Relaxed structures: Cu2InAlS3Se

In Cu2InAlS3Se, one Cu atom in 8 (site 1 of 2) was replaced by Mn or Hg. All runs used one cell of 32 atoms, in which the atoms and the lattice relaxed.

Cu2InAlS3Se (P1), relaxed in PBEsol:
32
Lattice="-5.4545 5.4396 -0.0007 -2.6905 -8.1368 5.4463 8.1247 2.7475 5.4451" pbc="T T T"
In -2.766 0.113 2.644
In 2.665 0.114 2.645
Cu -5.602 2.721 2.572
Cu -0.171 2.723 2.572
S -1.33 -3.907 4.105
Se -4.247 -1.397 4.101
Se 1.184 -1.396 4.101
S -1.353 1.534 4.105
S 4.078 1.535 4.105
Se 1.161 4.045 4.1
Al -0.093 -5.302 5.411
Al -0.117 0.138 5.41
Al 5.314 0.14 5.41
Cu -8.131 -2.695 5.452
Cu -2.7 -2.694 5.452
Cu -2.723 2.747 5.451
Cu 2.708 2.748 5.452
S -1.49 -6.606 6.667
S -4.074 -4.066 6.667
S 1.357 -4.065 6.667
S -1.513 -1.165 6.667
S 3.918 -1.164 6.667
S 1.333 1.376 6.666
S 6.764 1.378 6.666
S 3.894 4.277 6.666
Cu -2.885 0.027 8.018
Cu 2.546 0.028 8.018
In -0.049 -2.582 8.09
In 5.382 -2.581 8.09
Se 3.901 -4.09 9.547
S 1.364 -1.161 9.55
Al 2.6 -2.556 10.856

Cu2InAlS3Se (P1), relaxed in r2SCAN+rVV10:
32
Lattice="-5.4724 5.4543 -0.0003 -2.7035 -8.1624 5.4557 8.1533 2.7572 5.4509" pbc="T T T"
Cu 0.013 0.004 0.008
In -2.776 0.111 2.649
In 2.675 0.114 2.648
Cu -5.622 2.727 2.578
Cu -0.172 2.73 2.577
S -1.334 -3.941 4.115
Se -4.265 -1.381 4.107
Se 1.186 -1.378 4.106
S -1.356 1.516 4.113
S 4.094 1.518 4.112
Se 1.163 4.079 4.104
Al -0.095 -5.321 5.418
Al -0.117 0.136 5.417
Al 5.333 0.139 5.416
Cu -2.713 -2.702 5.463
Cu 2.737 -2.699 5.462
Cu 2.715 2.758 5.46
S -1.475 -6.622 6.677
S -4.114 -4.084 6.676
S 1.336 -4.081 6.674
S -1.497 -1.165 6.676
S 3.953 -1.162 6.675
S 1.314 1.376 6.673
S 6.765 1.379 6.672
S 3.931 4.295 6.674
Cu -2.897 0.024 8.032
Cu 2.553 0.027 8.031
In -0.051 -2.591 8.102
In 5.4 -2.589 8.101
Se 3.91 -4.081 9.559
S 1.369 -1.187 9.567
Al 2.607 -2.566 10.87

Mn substituting for Cu (site 1 of 2) in Cu2InAlS3Se (P1), 1 in 8, spin-polarized, relaxed in r2SCAN:
32
Lattice="-5.5157 5.5153 0.0279 -2.7114 -8.212 5.4643 8.2217 2.8203 5.5508" pbc="T T T"
Mn -0.035 0.078 0.097
Al -2.866 2.921 0.055
Cu -5.636 2.77 2.639
In 2.756 0.126 2.719
Cu -0.115 2.866 2.688
In -2.836 0.157 2.751
S -1.348 -3.994 4.116
Se -4.328 -1.428 4.09
Se 1.194 -1.351 4.14
S -1.331 1.565 4.131
S 4.119 1.575 4.211
Se 1.195 4.218 4.213
Al -0.04 -5.368 5.385
Cu -2.707 -2.698 5.473
Al 5.342 0.14 5.484
Al -0.142 0.16 5.473
Cu -2.736 2.798 5.491
Cu 2.715 2.843 5.555
S 1.429 -4.207 6.598
S -1.514 -1.153 6.698
S 3.943 -1.165 6.744
S -1.405 -6.555 6.802
S -4.103 -4.069 6.75
S 1.299 1.405 6.751
S 3.967 4.382 6.804
S 6.716 1.385 6.853
In 0.121 -2.567 8.102
In 5.465 -2.56 8.142
Cu -2.914 -0.01 8.087
Cu 2.542 0.038 8.102
Se 3.863 -3.988 9.621
S 1.422 -1.051 9.82

Mn substituting for Cu (site 1 of 2) in Cu2InAlS3Se (P1), 1 in 8, spin-polarized, relaxed in PBEsol:
32
Lattice="-5.4662 5.4609 0.003 -2.6889 -8.1575 5.4652 8.1456 2.7654 5.4934" pbc="T T T"
Mn -0.012 0.015 0.048
Cu -5.592 2.729 2.606
Cu -0.16 2.765 2.612
In -2.798 0.12 2.698
In 2.711 0.128 2.691
S -1.322 -3.92 4.128
Se -4.275 -1.434 4.114
Se 1.191 -1.388 4.119
S -1.343 1.548 4.117
Se 1.168 4.081 4.143
S 4.104 1.579 4.155
Al -0.059 -5.312 5.41
Al -0.116 0.147 5.438
Al 5.299 0.131 5.433
Al -5.526 -5.301 5.474
Cu -2.691 -2.694 5.472
Cu -2.723 2.76 5.46
Cu 2.709 2.777 5.5
S -1.449 -6.571 6.735
S -4.063 -4.063 6.703
S 1.406 -4.112 6.665
S -1.511 -1.161 6.686
S 3.891 -1.154 6.688
S 1.334 1.386 6.701
S 3.905 4.299 6.726
S 6.727 1.339 6.763
In -0.003 -2.598 8.093
In 5.4 -2.55 8.111
Cu -2.866 0.014 8.052
Cu 2.533 0.036 8.056
Se 3.891 -4.064 9.596
S 1.39 -1.151 9.635

Mn substituting for Cu (site 1 of 2) in Cu2InAlS3Se (P1), 1 in 8, spin-polarized, relaxed in r2SCAN+rVV10:
32
Lattice="-5.4876 5.4911 0.0312 -2.7009 -8.1758 5.441 8.1807 2.8123 5.5292" pbc="T T T"
Mn -0.044 0.084 0.102
Al -2.854 2.909 0.053
Cu -5.608 2.758 2.631
In 2.743 0.128 2.707
In -2.823 0.157 2.745
Cu -0.114 2.858 2.68
S -1.345 -3.971 4.099
Se -4.309 -1.431 4.075
Se 1.188 -1.35 4.122
S -1.323 1.564 4.116
S 4.095 1.579 4.195
Se 1.194 4.205 4.194
Al -0.044 -5.346 5.361
Cu -2.695 -2.684 5.453
Al 5.314 0.146 5.461
Al -0.139 0.16 5.454
Cu -2.721 2.79 5.47
Cu 2.7 2.835 5.538
S 1.427 -4.189 6.57
S -4.083 -4.049 6.721
S -1.503 -1.155 6.68
S 3.917 -1.157 6.714
S 1.298 1.403 6.726
S -1.407 -6.523 6.776
S 6.683 1.383 6.829
S 3.941 4.365 6.779
In 0.134 -2.556 8.071
In 5.436 -2.545 8.109
Cu -2.895 -0.012 8.06
Cu 2.524 0.034 8.071
Se 3.836 -3.97 9.577
S 1.4 -1.034 9.783

Hg substituting for Cu (site 1 of 2) in Cu2InAlS3Se (P1), 1 in 8, relaxed in r2SCAN:
32
Lattice="-5.549 5.5356 0.0514 -2.8183 -8.3098 5.4629 8.288 2.8705 5.448" pbc="T T T"
Hg -5.301 5.394 0.301
In 2.691 0.151 2.625
In -2.95 0.121 2.743
Cu -5.685 2.713 2.67
Cu -0.271 2.945 2.717
S -1.42 -4.016 4.124
Se 1.168 -1.347 4.089
S -1.421 1.54 4.117
S 4.144 1.581 4.095
Se -4.463 -1.404 4.168
Se 1.175 4.263 4.186
Al -0.106 -5.328 5.431
Al -0.156 0.161 5.43
Al 5.317 0.173 5.426
Cu -2.814 -2.737 5.47
Cu -2.802 2.817 5.462
Cu 2.755 2.841 5.459
S 1.382 -4.113 6.627
S 3.959 -1.191 6.627
S -4.284 -4.127 6.68
S -1.556 -1.169 6.678
S 1.281 1.454 6.664
S 3.987 4.441 6.671
S 6.594 1.285 6.897
S -1.405 -6.341 6.956
In -0.124 -2.708 8.043
Cu 2.607 0.105 7.953
In 5.447 -2.578 8.085
Cu -2.971 0.023 8.078
S 1.529 -1.368 9.332
Se 3.932 -4.107 9.533
Al 2.625 -2.606 10.875

Hg substituting for Cu (site 1 of 2) in Cu2InAlS3Se (P1), 1 in 8, relaxed in PBEsol:
32
Lattice="-5.5238 5.5142 0.0125 -2.7238 -8.2343 5.4763 8.2206 2.7909 5.4887" pbc="T T T"
Hg 0.001 0.04 0.024
In -2.86 0.132 2.736
In 2.745 0.099 2.711
Cu -5.631 2.688 2.661
Cu -0.215 2.852 2.686
Se 1.186 -1.404 4.129
S -1.357 -3.972 4.169
Se -4.353 -1.43 4.16
S -1.371 1.561 4.15
S 4.155 1.578 4.152
Se 1.18 4.142 4.18
Al -0.062 -5.343 5.446
Al -0.12 0.148 5.444
Cu -2.744 -2.717 5.487
Al 5.339 0.132 5.451
Cu -2.764 2.796 5.471
Cu 2.748 2.792 5.489
S -4.125 -4.111 6.71
S 1.416 -4.123 6.663
S -1.536 -1.17 6.687
S 3.929 -1.175 6.667
S 1.353 1.396 6.687
S 3.935 4.342 6.717
S -1.394 -6.49 6.909
S 6.706 1.25 6.896
Cu -2.947 -0.012 8.032
Cu 2.611 0.072 8.022
In -0.071 -2.672 8.066
In -0.03 2.97 8.078
Se 3.837 -4.019 9.456
S 1.49 -1.276 9.472
Al 2.631 -2.577 10.963

Hg substituting for Cu (site 1 of 2) in Cu2InAlS3Se (P1), 1 in 8, relaxed in r2SCAN+rVV10:
32
Lattice="-5.5198 5.5083 0.0613 -2.8121 -8.2674 5.44 8.2374 2.8595 5.4141" pbc="T T T"
Hg -5.19 5.301 0.379
In 2.643 0.148 2.575
Cu -5.658 2.724 2.649
In -2.957 0.132 2.738
Cu -0.29 2.948 2.717
S -1.417 -3.975 4.088
Se 1.157 -1.345 4.076
S -1.425 1.54 4.1
S 4.095 1.573 4.054
Se -4.455 -1.399 4.158
Se 1.158 4.245 4.176
Al -0.117 -5.285 5.399
Cu -2.802 -2.721 5.443
Al -0.164 0.16 5.407
Al 5.267 0.181 5.388
Cu -2.792 2.804 5.45
Cu 2.734 2.824 5.429
S -4.263 -4.097 6.644
S 1.376 -4.091 6.603
S 3.929 -1.186 6.602
S 1.267 1.455 6.632
S 3.946 4.429 6.626
S -1.568 -1.156 6.652
S 6.537 1.307 6.847
S -1.43 -6.268 6.92
Cu 2.582 0.111 7.912
In -0.147 -2.7 8.001
In 5.405 -2.578 8.056
Cu -2.957 0.03 8.069
S 1.516 -1.369 9.273
Se 3.942 -4.128 9.523
Al 2.613 -2.605 10.814
